Relaxed structures: Sc2GeTe4

In Sc2GeTe4, every Te atom was replaced by S or Se. Each began in the structure of Sc2GeTe4, and the atoms and the lattice relaxed within its symmetry.

Sc2GeTe4 (C2/m), relaxed in PBEsol (our DFT code):
{"group": "C2/m", "cell": {"a": 15.286, "b": 4.097, "c": 7.116, "beta": 116.09}, "sites": [["Ge", "2a", 0, 0, 0], ["Sc", "4i", 0.2421, 0.5, 0.722], ["Te", "4i", 0.1198, 0, 0.4578], ["Te", "4i", 0.1344, 0.5, 0.9736]]}

Sc2GeTe4 (C2/m), relaxed in LDA (CP2K):
{"group": "C2/m", "cell": {"a": 15.167, "b": 4.074, "c": 7.073, "beta": 116.07}, "sites": [["Ge", "2a", 0, 0, 0], ["Sc", "4i", 0.2424, 0.5, 0.7209], ["Te", "4i", 0.1198, 0, 0.4595], ["Te", "4i", 0.1353, 0.5, 0.9738]]}

Sc2GeSe4 (C2/m), relaxed in LDA (CP2K):
{"group": "C2/m", "cell": {"a": 14.241, "b": 3.805, "c": 6.587, "beta": 115.71}, "sites": [["Ge", "2a", 0, 0, 0], ["Sc", "4i", 0.2364, 0.5, 0.7212], ["Se", "4i", 0.1251, 0, 0.456], ["Se", "4i", 0.1377, 0.5, 0.9832]]}
